Relaxed structures: TiF

In a sheet of TiF, one F atom in 18 was replaced by O, Cl or Br. All runs used one cell of 36 atoms, in which the atoms and the in-plane lattice relaxed.

A sheet of TiF, relaxed in r2SCAN (our DFT code):
36
Lattice="8.8563 0 0 -4.4281 7.6697 0 0 0 17.6206" pbc="T T F"
F 0 1.704 6.517
F 2.952 1.704 6.517
F 5.904 1.704 6.517
F -1.476 4.261 6.517
F 1.476 4.261 6.517
F 4.428 4.261 6.517
F -2.952 6.818 6.517
F 0 6.818 6.517
F 2.952 6.818 6.517
Ti 1.476 0.852 7.74
Ti 4.428 0.852 7.74
Ti 7.38 0.852 7.74
Ti 0 3.409 7.74
Ti 2.952 3.409 7.74
Ti 5.904 3.409 7.74
Ti -1.476 5.965 7.74
Ti 1.476 5.965 7.74
Ti 4.428 5.965 7.74
Ti 0 0 9.88
Ti 2.952 0 9.88
Ti 5.904 0 9.88
Ti -1.476 2.557 9.88
Ti 1.476 2.557 9.88
Ti 4.428 2.557 9.88
Ti -2.952 5.113 9.88
Ti 0 5.113 9.88
Ti 2.952 5.113 9.88
F 0 1.704 11.104
F 2.952 1.704 11.104
F 5.904 1.704 11.104
F -1.476 4.261 11.104
F 1.476 4.261 11.104
F 4.428 4.261 11.104
F -2.952 6.818 11.104
F 0 6.818 11.104
F 2.952 6.818 11.104

A sheet of TiF, relaxed in PBEsol (our DFT code):
36
Lattice="8.809 0 0 -4.4045 7.6288 0 0 0 17.6206" pbc="T T F"
F 0 1.695 6.524
F 2.936 1.695 6.524
F 5.873 1.695 6.524
F -1.468 4.238 6.524
F 1.468 4.238 6.524
F 4.404 4.238 6.524
F -2.936 6.781 6.524
F 0 6.781 6.524
F 2.936 6.781 6.524
Ti 1.468 0.848 7.744
Ti 4.404 0.848 7.744
Ti 7.341 0.848 7.744
Ti 0 3.391 7.744
Ti 2.936 3.391 7.744
Ti 5.873 3.391 7.744
Ti -1.468 5.934 7.744
Ti 1.468 5.934 7.744
Ti 4.404 5.934 7.744
Ti 0 0 9.876
Ti 2.936 0 9.876
Ti 5.873 0 9.876
Ti -1.468 2.543 9.876
Ti 1.468 2.543 9.876
Ti 4.404 2.543 9.876
Ti -2.936 5.086 9.876
Ti 0 5.086 9.876
Ti 2.936 5.086 9.876
F 0 1.695 11.097
F 2.936 1.695 11.097
F 5.873 1.695 11.097
F -1.468 4.238 11.097
F 1.468 4.238 11.097
F 4.404 4.238 11.097
F -2.936 6.781 11.097
F 0 6.781 11.097
F 2.936 6.781 11.097

A sheet of TiF, relaxed in r2SCAN+SOC (our DFT code):
36
Lattice="8.8558 0 0 -4.4279 7.6694 0 0 0 17.6206" pbc="T T F"
F 0 1.704 6.517
F 2.952 1.704 6.517
F 5.904 1.704 6.517
F -1.476 4.261 6.517
F 1.476 4.261 6.517
F 4.428 4.261 6.517
F -2.952 6.817 6.517
F 0 6.817 6.517
F 2.952 6.817 6.517
Ti 1.476 0.852 7.74
Ti 4.428 0.852 7.74
Ti 7.38 0.852 7.74
Ti 0 3.409 7.74
Ti 2.952 3.409 7.74
Ti 5.904 3.409 7.74
Ti -1.476 5.965 7.74
Ti 1.476 5.965 7.74
Ti 4.428 5.965 7.74
Ti 0 0 9.88
Ti 2.952 0 9.88
Ti 5.904 0 9.88
Ti -1.476 2.556 9.88
Ti 1.476 2.556 9.88
Ti 4.428 2.556 9.88
Ti -2.952 5.113 9.88
Ti 0 5.113 9.88
Ti 2.952 5.113 9.88
F 0 1.704 11.104
F 2.952 1.704 11.104
F 5.904 1.704 11.104
F -1.476 4.261 11.104
F 1.476 4.261 11.104
F 4.428 4.261 11.104
F -2.952 6.817 11.104
F 0 6.817 11.104
F 2.952 6.817 11.104

A sheet of TiF, relaxed in HISS (our DFT code):
36
Lattice="8.7939 0 0 -4.3969 7.6157 0 0 0 17.6206" pbc="T T F"
F 0 1.692 6.535
F 2.931 1.692 6.535
F 5.863 1.692 6.535
F -1.466 4.231 6.535
F 1.466 4.231 6.535
F 4.397 4.231 6.535
F -2.931 6.77 6.535
F 0 6.77 6.535
F 2.931 6.77 6.535
Ti 1.466 0.846 7.762
Ti 4.397 0.846 7.762
Ti 7.328 0.846 7.762
Ti 0 3.385 7.762
Ti 2.931 3.385 7.762
Ti 5.863 3.385 7.762
Ti -1.466 5.923 7.762
Ti 1.466 5.923 7.762
Ti 4.397 5.923 7.762
Ti 0 0 9.859
Ti 2.931 0 9.859
Ti 5.863 0 9.859
Ti -1.466 2.539 9.859
Ti 1.466 2.539 9.859
Ti 4.397 2.539 9.859
Ti -2.931 5.077 9.859
Ti 0 5.077 9.859
Ti 2.931 5.077 9.859
F 0 1.692 11.085
F 2.931 1.692 11.085
F 5.863 1.692 11.085
F -1.466 4.231 11.085
F 1.466 4.231 11.085
F 4.397 4.231 11.085
F -2.931 6.77 11.085
F 0 6.77 11.085
F 2.931 6.77 11.085

A sheet of TiF, relaxed in HSE06 (our DFT code):
36
Lattice="8.8368 0 0 -4.4184 7.6529 0 0 0 17.6206" pbc="T T F"
F 0 1.701 6.53
F 2.946 1.701 6.53
F 5.891 1.701 6.53
F -1.473 4.252 6.53
F 1.473 4.252 6.53
F 4.418 4.252 6.53
F -2.946 6.803 6.53
F 0 6.803 6.53
F 2.946 6.803 6.53
Ti 1.473 0.85 7.757
Ti 4.418 0.85 7.757
Ti 7.364 0.85 7.757
Ti 0 3.401 7.757
Ti 2.946 3.401 7.757
Ti 5.891 3.401 7.757
Ti -1.473 5.952 7.757
Ti 1.473 5.952 7.757
Ti 4.418 5.952 7.757
Ti 0 0 9.864
Ti 2.946 0 9.864
Ti 5.891 0 9.864
Ti -1.473 2.551 9.864
Ti 1.473 2.551 9.864
Ti 4.418 2.551 9.864
Ti -2.946 5.102 9.864
Ti 0 5.102 9.864
Ti 2.946 5.102 9.864
F 0 1.701 11.09
F 2.946 1.701 11.09
F 5.891 1.701 11.09
F -1.473 4.252 11.09
F 1.473 4.252 11.09
F 4.418 4.252 11.09
F -2.946 6.803 11.09
F 0 6.803 11.09
F 2.946 6.803 11.09

A sheet of TiF, relaxed in LDA (CP2K):
36
Lattice="8.7122 0 0 -4.3561 7.545 0 0 0 17.6206" pbc="T T F"
F 0 1.677 6.547
F 2.904 1.677 6.547
F 5.808 1.677 6.547
F -1.452 4.192 6.547
F 1.452 4.192 6.547
F 4.356 4.192 6.547
F -2.904 6.707 6.547
F 0 6.707 6.547
F 2.904 6.707 6.547
Ti 1.452 0.838 7.748
Ti 4.356 0.838 7.748
Ti 7.26 0.838 7.748
Ti 0 3.353 7.748
Ti 2.904 3.353 7.748
Ti 5.808 3.353 7.748
Ti -1.452 5.868 7.748
Ti 1.452 5.868 7.748
Ti 4.356 5.868 7.748
Ti 0 0 9.872
Ti 2.904 0 9.872
Ti 5.808 0 9.872
Ti -1.452 2.515 9.872
Ti 1.452 2.515 9.872
Ti 4.356 2.515 9.872
Ti -2.904 5.03 9.872
Ti 0 5.03 9.872
Ti 2.904 5.03 9.872
F 0 1.677 11.073
F 2.904 1.677 11.073
F 5.808 1.677 11.073
F -1.452 4.192 11.073
F 1.452 4.192 11.073
F 4.356 4.192 11.073
F -2.904 6.707 11.073
F 0 6.707 11.073
F 2.904 6.707 11.073

O substituting for F in a sheet of TiF, 1 in 18, relaxed in r2SCAN (our DFT code):
36
Lattice="8.8705 0 0 -4.4352 7.6821 0 0 0 17.6206" pbc="T T F"
F 0 1.707 6.532
F 2.956 1.705 6.523
F 5.914 1.705 6.523
F -1.477 4.268 6.523
F 1.477 4.268 6.523
F 4.435 4.268 6.521
F -2.956 6.83 6.523
F 0 6.828 6.519
F 2.956 6.83 6.523
Ti 1.476 0.855 7.748
Ti 4.435 0.855 7.74
Ti 7.394 0.855 7.748
Ti 0 3.412 7.748
Ti 2.955 3.413 7.746
Ti 5.916 3.413 7.746
Ti -1.479 5.974 7.74
Ti 1.479 5.974 7.74
Ti 4.435 5.978 7.746
Ti 0 0.049 9.931
Ti 2.955 0.001 9.876
Ti 5.915 0.001 9.876
Ti -1.436 2.536 9.931
Ti 1.436 2.536 9.931
Ti 4.435 2.564 9.873
Ti 0 5.12 9.876
Ti 2.959 5.12 9.873
Ti 5.911 5.12 9.873
O 0 1.707 10.931
F 2.983 1.698 11.101
F 5.888 1.698 11.101
F -1.484 4.295 11.101
F 1.484 4.295 11.101
F 4.435 4.268 11.091
F -2.936 6.81 11.101
F 0 6.828 11.089
F 2.936 6.81 11.101

O substituting for F in a sheet of TiF, 1 in 18, relaxed in PBEsol (our DFT code):
36
Lattice="8.8281 0 0 -4.414 7.6453 0 0 0 17.6206" pbc="T T F"
F 0 1.699 6.54
F 2.942 1.698 6.533
F 5.886 1.698 6.533
F -1.471 4.247 6.533
F 1.471 4.247 6.533
F 4.414 4.247 6.532
F -2.943 6.797 6.533
F 0 6.796 6.528
F 2.943 6.797 6.533
Ti 4.414 0.85 7.745
Ti -1.472 5.946 7.745
Ti 1.472 5.946 7.745
Ti 1.469 0.851 7.753
Ti 7.359 0.851 7.753
Ti 0 3.395 7.753
Ti 2.941 3.397 7.753
Ti 5.887 3.397 7.753
Ti 4.414 5.949 7.753
Ti 0 0.047 9.922
Ti 2.941 0.001 9.87
Ti 5.887 0.001 9.87
Ti -1.431 2.525 9.922
Ti 1.431 2.525 9.922
Ti 4.414 2.551 9.868
Ti 0 5.095 9.87
Ti 2.945 5.096 9.868
Ti 5.883 5.096 9.868
O 0 1.699 10.919
F 2.969 1.688 11.093
F 5.859 1.688 11.093
F 4.414 4.247 11.083
F -1.475 4.276 11.093
F 1.475 4.276 11.093
F -2.92 6.779 11.093
F 0 6.796 11.079
F 2.92 6.779 11.093

O substituting for F in a sheet of TiF, 1 in 18, relaxed in r2SCAN+SOC (our DFT code):
36
Lattice="8.8702 0 0 -4.4351 7.6818 0 0 0 17.6206" pbc="T T F"
F 0 1.707 6.532
F 2.956 1.705 6.523
F 5.914 1.705 6.523
F -1.477 4.268 6.523
F 1.477 4.268 6.523
F 4.435 4.268 6.521
F -2.956 6.83 6.523
F 0 6.828 6.519
F 2.956 6.83 6.523
Ti 1.476 0.855 7.748
Ti 4.435 0.855 7.739
Ti 7.394 0.855 7.748
Ti 0 3.411 7.748
Ti 2.954 3.413 7.746
Ti 5.916 3.413 7.746
Ti -1.479 5.974 7.739
Ti 1.479 5.974 7.739
Ti 4.435 5.977 7.746
Ti 0 0.049 9.931
Ti 2.955 0.001 9.876
Ti 5.915 0.001 9.876
Ti -1.436 2.536 9.931
Ti 1.436 2.536 9.931
Ti 4.435 2.564 9.873
Ti 0 5.119 9.876
Ti 2.959 5.12 9.873
Ti 5.911 5.12 9.873
O 0 1.707 10.931
F 2.983 1.698 11.101
F 5.887 1.698 11.101
F -1.484 4.295 11.101
F 1.484 4.295 11.101
F 4.435 4.268 11.091
F -2.936 6.81 11.101
F 0 6.828 11.089
F 2.936 6.81 11.101

O substituting for F in a sheet of TiF, 1 in 18, relaxed in HISS (our DFT code):
36
Lattice="8.7952 0 0 -4.3976 7.6169 0 0 0 17.6206" pbc="T T F"
F 0 1.693 6.545
F 2.932 1.69 6.535
F 5.864 1.69 6.535
F -1.464 4.233 6.535
F 1.464 4.233 6.535
F 4.398 4.232 6.532
F -2.93 6.772 6.535
F 0 6.771 6.533
F 2.93 6.772 6.535
Ti 1.464 0.847 7.763
Ti 4.398 0.847 7.758
Ti 7.331 0.847 7.763
Ti 0 3.383 7.763
Ti 2.929 3.383 7.763
Ti 5.867 3.383 7.763
Ti -1.467 5.924 7.758
Ti 1.467 5.924 7.758
Ti 4.398 5.928 7.763
Ti 2.931 0 9.861
Ti 5.864 0 9.861
Ti 0 0.05 9.915
Ti -1.422 2.514 9.915
Ti 1.422 2.514 9.915
Ti 4.398 2.542 9.857
Ti 0 5.077 9.861
Ti 2.935 5.076 9.857
Ti 5.861 5.076 9.857
O 0 1.693 10.907
F 2.955 1.687 11.089
F 5.84 1.687 11.089
F 4.398 4.232 11.08
F -1.472 4.255 11.089
F 1.472 4.255 11.089
F -2.915 6.753 11.089
F 0 6.771 11.079
F 2.915 6.753 11.089

O substituting for F in a sheet of TiF, 1 in 18, relaxed in HSE06 (our DFT code):
36
Lattice="8.837 0 0 -4.4185 7.6531 0 0 0 17.6206" pbc="T T F"
F 0 1.701 6.538
F 2.946 1.699 6.53
F 5.891 1.699 6.53
F -1.472 4.252 6.53
F 1.472 4.252 6.53
F 4.418 4.252 6.528
F -2.944 6.803 6.53
F 0 6.803 6.527
F 2.944 6.803 6.53
Ti 1.471 0.852 7.757
Ti 4.418 0.852 7.752
Ti 7.366 0.852 7.757
Ti 0 3.399 7.757
Ti 2.943 3.4 7.758
Ti 5.894 3.4 7.758
Ti -1.474 5.952 7.752
Ti 1.474 5.952 7.752
Ti 4.419 5.955 7.758
Ti 2.945 0.001 9.866
Ti 5.892 0.001 9.866
Ti 0 0.051 9.918
Ti -1.428 2.525 9.918
Ti 1.428 2.525 9.918
Ti 4.418 2.554 9.864
Ti 0 5.101 9.866
Ti 2.948 5.101 9.864
Ti 5.889 5.101 9.864
O 0 1.701 10.916
F 2.97 1.692 11.095
F 5.867 1.692 11.095
F -1.477 4.277 11.095
F 1.477 4.277 11.095
F 4.418 4.252 11.086
F -2.926 6.787 11.095
F 0 6.803 11.083
F 2.926 6.787 11.095

O substituting for F in a sheet of TiF, 1 in 18, relaxed in LDA (CP2K):
36
Lattice="8.7393 0 0 -4.3697 7.5685 0 0 0 17.6206" pbc="T T F"
F 0 1.682 6.57
F 2.91 1.68 6.56
F 5.829 1.68 6.56
F -1.454 4.203 6.56
F 1.454 4.203 6.56
F 4.37 4.205 6.558
F -2.913 6.731 6.56
F 0 6.728 6.553
F 2.913 6.731 6.56
Ti 4.37 0.842 7.75
Ti -1.457 5.886 7.75
Ti 1.457 5.886 7.75
Ti 1.454 0.842 7.762
Ti 7.285 0.842 7.762
Ti 0 3.361 7.762
Ti 2.91 3.362 7.757
Ti 5.829 3.362 7.757
Ti 4.37 5.89 7.757
Ti 0 0.042 9.92
Ti 2.911 0.001 9.862
Ti 5.828 0.001 9.862
Ti -1.42 2.502 9.92
Ti 1.42 2.502 9.92
Ti 4.37 2.525 9.858
Ti 0 5.044 9.862
Ti 2.915 5.045 9.858
Ti 5.824 5.045 9.858
O 0 1.682 10.904
F 2.943 1.672 11.066
F 5.797 1.672 11.066
F -1.462 4.235 11.066
F 1.462 4.235 11.066
F 4.37 4.205 11.051
F -2.889 6.707 11.066
F 0 6.728 11.051
F 2.889 6.707 11.066

Cl substituting for F in a sheet of TiF, 1 in 18, relaxed in r2SCAN (our DFT code):
36
Lattice="8.8855 0 0 -4.4427 7.695 0 0 0 17.6206" pbc="T T F"
F 0 1.71 6.523
F 2.952 1.704 6.507
F 5.933 1.704 6.507
F -1.47 4.27 6.507
F 1.47 4.27 6.507
F 4.443 4.275 6.493
F 0 6.84 6.501
F -2.961 6.852 6.507
F 2.961 6.852 6.507
Ti 1.478 0.857 7.746
Ti 4.443 0.853 7.72
Ti 7.407 0.857 7.746
Ti 0 3.417 7.746
Ti 2.959 3.419 7.712
Ti 5.926 3.419 7.712
Ti -1.479 5.986 7.72
Ti 1.479 5.986 7.72
Ti 4.443 5.988 7.712
Ti 4.443 2.566 9.842
Ti 2.963 5.129 9.842
Ti 5.922 5.129 9.842
Ti 1.51 2.582 9.89
Ti 7.376 2.582 9.89
Ti 0 5.132 9.866
Ti -1.479 7.694 9.866
Ti 1.479 7.694 9.866
Ti 4.443 7.662 9.89
F 3.014 1.718 11.077
F 5.872 1.718 11.077
F -1.514 4.316 11.077
F 1.514 4.316 11.077
F 4.443 4.275 11.064
F -2.943 6.791 11.077
F 0 6.84 11.085
F 2.943 6.791 11.077
Cl 0 1.71 11.669

Cl substituting for F in a sheet of TiF, 1 in 18, relaxed in PBEsol (our DFT code):
36
Lattice="8.8343 0 0 -4.4172 7.6507 0 0 0 17.6206" pbc="T T F"
F 0 1.7 6.527
F 2.937 1.694 6.514
F 5.898 1.694 6.514
F -1.463 4.247 6.514
F 1.463 4.247 6.514
F 4.417 4.25 6.499
F -2.943 6.811 6.514
F 0 6.801 6.508
F 2.943 6.811 6.514
Ti 4.417 0.848 7.726
Ti 1.47 0.852 7.747
Ti 7.364 0.852 7.747
Ti 0 3.397 7.747
Ti 2.943 3.399 7.716
Ti 5.892 3.399 7.716
Ti -1.47 5.952 7.726
Ti 1.47 5.952 7.726
Ti 4.417 5.953 7.716
Ti 4.417 2.552 9.841
Ti 2.946 5.1 9.841
Ti 5.888 5.1 9.841
Ti 2.946 -0.001 9.864
Ti 5.888 -0.001 9.864
Ti 1.499 2.566 9.885
Ti 7.335 2.566 9.885
Ti 0 5.102 9.864
Ti 4.417 7.62 9.885
F 2.993 1.708 11.073
F 5.841 1.708 11.073
F -1.504 4.288 11.073
F 1.504 4.288 11.073
F 4.417 4.25 11.061
F -2.928 6.755 11.073
F 0 6.801 11.08
F 2.928 6.755 11.073
Cl 0 1.7 11.641

Cl substituting for F in a sheet of TiF, 1 in 18, relaxed in r2SCAN+SOC (our DFT code):
36
Lattice="8.8853 0 0 -4.4426 7.6949 0 0 0 17.6206" pbc="T T F"
F 0 1.71 6.523
F 2.952 1.704 6.507
F 5.933 1.704 6.507
F -1.47 4.27 6.507
F 1.47 4.27 6.507
F 4.443 4.275 6.493
F 0 6.84 6.5
F -2.961 6.852 6.507
F 2.961 6.852 6.507
Ti 1.478 0.856 7.745
Ti 4.443 0.852 7.72
Ti 7.407 0.856 7.745
Ti 0 3.417 7.745
Ti 2.959 3.418 7.712
Ti 5.926 3.418 7.712
Ti -1.479 5.986 7.72
Ti 1.479 5.986 7.72
Ti 4.443 5.988 7.712
Ti 4.443 2.566 9.842
Ti 2.963 5.129 9.842
Ti 5.922 5.129 9.842
Ti 1.51 2.582 9.89
Ti 7.375 2.582 9.89
Ti 0 5.132 9.866
Ti -1.479 7.694 9.866
Ti 1.479 7.694 9.866
Ti 4.443 7.661 9.89
F 3.014 1.718 11.077
F 5.872 1.718 11.077
F -1.514 4.316 11.077
F 1.514 4.316 11.077
F 4.443 4.275 11.064
F -2.943 6.791 11.077
F 0 6.84 11.085
F 2.943 6.791 11.077
Cl 0 1.71 11.669

Cl substituting for F in a sheet of TiF, 1 in 18, relaxed in HISS (our DFT code):
36
Lattice="8.8229 0 0 -4.4115 7.6409 0 0 0 17.6206" pbc="T T F"
F 0 1.698 6.538
F 2.93 1.695 6.526
F 5.893 1.695 6.526
F -1.462 4.237 6.526
F 1.462 4.237 6.526
F 4.411 4.245 6.518
F -2.944 6.803 6.526
F 0 6.792 6.516
F 2.944 6.803 6.526
Ti 4.411 0.847 7.74
Ti 2.939 3.395 7.739
Ti 5.884 3.395 7.739
Ti -1.468 5.944 7.74
Ti 1.468 5.944 7.74
Ti 4.411 5.946 7.739
Ti 1.468 0.85 7.766
Ti 7.355 0.85 7.766
Ti 0 3.393 7.766
Ti 4.411 2.547 9.824
Ti -2.941 5.094 9.824
Ti 0 5.097 9.842
Ti 2.941 5.094 9.824
Ti -1.468 7.639 9.842
Ti 1.468 7.639 9.842
Ti 1.5 2.564 9.868
Ti 7.323 2.564 9.868
Ti 4.411 7.607 9.868
F 4.411 4.245 11.047
F 2.991 1.704 11.06
F 5.832 1.704 11.06
F -1.501 4.285 11.06
F 1.501 4.285 11.06
F -2.921 6.745 11.06
F 2.921 6.745 11.06
F 0 6.792 11.066
Cl 0 1.698 11.636

Cl substituting for F in a sheet of TiF, 1 in 18, relaxed in HSE06 (our DFT code):
36
Lattice="8.8655 0 0 -4.4327 7.6777 0 0 0 17.6206" pbc="T T F"
F 0 1.706 6.534
F 2.945 1.702 6.521
F 5.92 1.702 6.521
F -1.469 4.259 6.521
F 1.469 4.259 6.521
F 4.433 4.265 6.511
F -2.956 6.836 6.521
F 0 6.825 6.513
F 2.956 6.836 6.521
Ti 4.433 0.851 7.736
Ti 2.953 3.411 7.732
Ti 5.913 3.411 7.732
Ti -1.476 5.973 7.736
Ti 1.476 5.973 7.736
Ti 4.433 5.974 7.732
Ti 1.475 0.855 7.76
Ti 7.39 0.855 7.76
Ti 0 3.409 7.76
Ti 4.433 2.56 9.829
Ti -2.956 5.118 9.829
Ti 0 5.121 9.849
Ti 2.956 5.118 9.829
Ti -1.475 7.676 9.849
Ti 1.475 7.676 9.849
Ti 1.507 2.576 9.872
Ti 7.358 2.576 9.872
Ti 4.433 7.643 9.872
F 3.005 1.714 11.064
F 5.86 1.714 11.064
F -1.509 4.305 11.064
F 1.509 4.305 11.064
F 4.433 4.265 11.053
F -2.937 6.777 11.064
F 0 6.825 11.071
F 2.937 6.777 11.064
Cl 0 1.706 11.645

Cl substituting for F in a sheet of TiF, 1 in 18, relaxed in LDA (CP2K):
36
Lattice="8.7383 0 0 -4.3692 7.5676 0 0 0 17.6206" pbc="T T F"
F 2.905 1.674 6.538
F 5.834 1.674 6.538
F -1.445 4.201 6.538
F 1.445 4.201 6.538
F 4.369 4.204 6.524
F -2.91 6.738 6.538
F 0 6.727 6.534
F 2.91 6.738 6.538
F 0 1.682 6.551
Ti 4.369 0.839 7.731
Ti 2.91 3.362 7.72
Ti 5.828 3.362 7.72
Ti -1.454 5.887 7.731
Ti 1.454 5.887 7.731
Ti 4.369 5.889 7.72
Ti 1.453 0.843 7.752
Ti 7.285 0.843 7.752
Ti 0 3.36 7.752
Ti 4.369 2.525 9.836
Ti 2.915 5.044 9.836
Ti 5.823 5.044 9.836
Ti 2.913 0 9.86
Ti 5.825 0 9.86
Ti 1.483 2.538 9.879
Ti 7.256 2.538 9.879
Ti 0 5.046 9.86
Ti 4.369 7.537 9.879
F 2.959 1.69 11.049
F 5.779 1.69 11.049
F -1.487 4.24 11.049
F 1.487 4.24 11.049
F 4.369 4.204 11.038
F -2.897 6.682 11.049
F 2.897 6.682 11.049
F 0 6.727 11.056
Cl 0 1.682 11.613

Br substituting for F in a sheet of TiF, 1 in 18, relaxed in r2SCAN (our DFT code):
36
Lattice="8.8934 0 0 -4.4467 7.7019 0 0 0 17.6206" pbc="T T F"
F 0 1.712 6.525
F 2.951 1.703 6.503
F 5.942 1.703 6.503
F -1.468 4.272 6.503
F 1.468 4.272 6.503
F 4.447 4.279 6.486
F 0 6.846 6.493
F -2.964 6.862 6.503
F 2.964 6.862 6.503
Ti 1.479 0.858 7.747
Ti 4.447 0.852 7.712
Ti 7.415 0.858 7.747
Ti 0 3.419 7.747
Ti 2.96 3.421 7.704
Ti 5.933 3.421 7.704
Ti -1.479 5.992 7.712
Ti 1.479 5.992 7.712
Ti 4.447 5.995 7.704
Ti 4.447 2.569 9.829
Ti 2.966 5.134 9.829
Ti 5.927 5.134 9.829
Ti 1.515 2.586 9.893
Ti 7.378 2.586 9.893
Ti 0 5.138 9.86
Ti -1.48 7.7 9.86
Ti 1.48 7.7 9.86
Ti 4.447 7.664 9.893
F 3.032 1.722 11.066
F 5.862 1.722 11.066
F -1.525 4.332 11.066
F 1.525 4.332 11.066
F 4.447 4.279 11.05
F -2.94 6.783 11.066
F 0 6.846 11.078
F 2.94 6.783 11.066
Br 0 1.712 11.883

Br substituting for F in a sheet of TiF, 1 in 18, relaxed in PBEsol (our DFT code):
36
Lattice="8.8416 0 0 -4.4208 7.657 0 0 0 17.6206" pbc="T T F"
F 0 1.702 6.529
F 2.936 1.693 6.51
F 5.905 1.693 6.51
F -1.461 4.249 6.51
F 1.461 4.249 6.51
F 4.421 4.254 6.492
F -2.945 6.82 6.51
F 0 6.806 6.502
F 2.945 6.82 6.51
Ti 4.421 0.848 7.718
Ti 1.47 0.853 7.748
Ti 7.371 0.853 7.748
Ti 0 3.399 7.748
Ti 2.944 3.401 7.708
Ti 5.898 3.401 7.708
Ti -1.471 5.957 7.718
Ti 1.471 5.957 7.718
Ti 4.421 5.96 7.708
Ti 4.421 2.554 9.828
Ti 2.949 5.104 9.828
Ti 5.893 5.104 9.828
Ti 1.503 2.57 9.887
Ti 7.338 2.57 9.887
Ti 0 5.106 9.858
Ti 4.421 7.623 9.887
Ti -1.472 7.656 9.858
Ti 1.472 7.656 9.858
F 4.421 4.254 11.048
F 3.01 1.712 11.062
F 5.832 1.712 11.062
F -1.514 4.303 11.062
F 1.514 4.303 11.062
F -2.925 6.747 11.062
F 2.925 6.747 11.062
F 0 6.806 11.073
Br 0 1.702 11.853

Br substituting for F in a sheet of TiF, 1 in 18, relaxed in r2SCAN+SOC (our DFT code):
36
Lattice="8.8932 0 0 -4.4466 7.7017 0 0 0 17.6206" pbc="T T F"
F 0 1.711 6.525
F 2.951 1.703 6.503
F 5.942 1.703 6.503
F -1.468 4.272 6.503
F 1.468 4.272 6.503
F 4.447 4.279 6.486
F 0 6.846 6.493
F -2.964 6.861 6.503
F 2.964 6.861 6.503
Ti 1.479 0.858 7.747
Ti 4.447 0.852 7.712
Ti 7.414 0.858 7.747
Ti 0 3.419 7.747
Ti 2.96 3.421 7.704
Ti 5.933 3.421 7.704
Ti -1.479 5.992 7.712
Ti 1.479 5.992 7.712
Ti 4.447 5.995 7.704
Ti 4.447 2.569 9.829
Ti 2.966 5.134 9.829
Ti 5.927 5.134 9.829
Ti 1.515 2.586 9.894
Ti 7.378 2.586 9.894
Ti 0 5.138 9.86
Ti -1.479 7.7 9.86
Ti 1.479 7.7 9.86
Ti 4.447 7.663 9.894
F 3.032 1.722 11.067
F 5.862 1.722 11.067
F -1.525 4.332 11.067
F 1.525 4.332 11.067
F 4.447 4.279 11.05
F -2.94 6.783 11.067
F 0 6.846 11.078
F 2.94 6.783 11.067
Br 0 1.711 11.883

Br substituting for F in a sheet of TiF, 1 in 18, relaxed in HISS (our DFT code):
36
Lattice="8.8307 0 0 -4.4154 7.6476 0 0 0 17.6206" pbc="T T F"
F 0 1.699 6.54
F 2.929 1.694 6.521
F 5.902 1.694 6.521
F -1.46 4.239 6.521
F 1.46 4.239 6.521
F 4.415 4.249 6.512
F -2.946 6.813 6.521
F 0 6.798 6.508
F 2.946 6.813 6.521
Ti 4.415 0.847 7.732
Ti 2.94 3.397 7.731
Ti 5.891 3.397 7.731
Ti -1.469 5.95 7.732
Ti 1.469 5.95 7.732
Ti 4.415 5.953 7.731
Ti 1.468 0.852 7.767
Ti 7.362 0.852 7.767
Ti 0 3.395 7.767
Ti 4.415 2.549 9.811
Ti -2.944 5.098 9.811
Ti 0 5.102 9.837
Ti 2.944 5.098 9.811
Ti -1.468 7.646 9.837
Ti 1.468 7.646 9.837
Ti 1.507 2.569 9.871
Ti 7.324 2.569 9.871
Ti 4.415 7.607 9.871
F 3.009 1.708 11.05
F 5.822 1.708 11.05
F 4.415 4.249 11.034
F -1.512 4.301 11.05
F 1.512 4.301 11.05
F -2.918 6.737 11.05
F 2.918 6.737 11.05
F 0 6.798 11.059
Br 0 1.699 11.844

Br substituting for F in a sheet of TiF, 1 in 18, relaxed in HSE06 (our DFT code):
36
Lattice="8.8729 0 0 -4.4365 7.6842 0 0 0 17.6206" pbc="T T F"
F 0 1.708 6.536
F 2.944 1.701 6.516
F 5.929 1.701 6.516
F -1.467 4.261 6.516
F 1.467 4.261 6.516
F 4.436 4.269 6.504
F -2.959 6.845 6.516
F 0 6.83 6.505
F 2.959 6.845 6.516
Ti 4.436 0.851 7.728
Ti 2.954 3.413 7.723
Ti 5.919 3.413 7.723
Ti -1.476 5.978 7.728
Ti 1.476 5.978 7.728
Ti 4.436 5.981 7.723
Ti 1.475 0.856 7.762
Ti 7.398 0.856 7.762
Ti 0 3.411 7.762
Ti 4.436 2.562 9.816
Ti -2.958 5.123 9.816
Ti 0 5.126 9.843
Ti 2.958 5.123 9.816
Ti -1.476 7.682 9.843
Ti 1.476 7.682 9.843
Ti 1.514 2.581 9.875
Ti 7.359 2.581 9.875
Ti 4.436 7.644 9.875
F 4.436 4.269 11.04
F 3.023 1.718 11.054
F 5.85 1.718 11.054
F -1.52 4.32 11.054
F 1.52 4.32 11.054
F -2.934 6.769 11.054
F 0 6.83 11.065
F 2.934 6.769 11.054
Br 0 1.708 11.856

Br substituting for F in a sheet of TiF, 1 in 18, relaxed in LDA (CP2K):
36
Lattice="8.746 0 0 -4.373 7.5743 0 0 0 17.6206" pbc="T T F"
F 2.904 1.672 6.534
F 5.842 1.672 6.534
F -1.443 4.203 6.534
F 1.443 4.203 6.534
F 4.373 4.208 6.516
F -2.912 6.748 6.534
F 0 6.733 6.527
F 2.912 6.748 6.534
F 0 1.683 6.554
Ti 4.373 0.838 7.723
Ti 2.911 3.364 7.711
Ti 5.835 3.364 7.711
Ti -1.455 5.893 7.723
Ti 1.455 5.893 7.723
Ti 4.373 5.896 7.711
Ti 1.453 0.844 7.755
Ti 7.293 0.844 7.755
Ti 0 3.361 7.755
Ti 4.373 2.528 9.821
Ti 2.918 5.048 9.821
Ti 5.828 5.048 9.821
Ti 2.916 -0.001 9.854
Ti 5.83 -0.001 9.854
Ti 1.488 2.542 9.882
Ti 7.258 2.542 9.882
Ti 0 5.051 9.854
Ti 4.373 7.539 9.882
F 2.978 1.694 11.04
F 5.768 1.694 11.04
F 4.373 4.208 11.022
F -1.499 4.257 11.04
F 1.499 4.257 11.04
F -2.894 6.673 11.04
F 0 6.733 11.048
F 2.894 6.673 11.04
Br 0 1.683 11.827
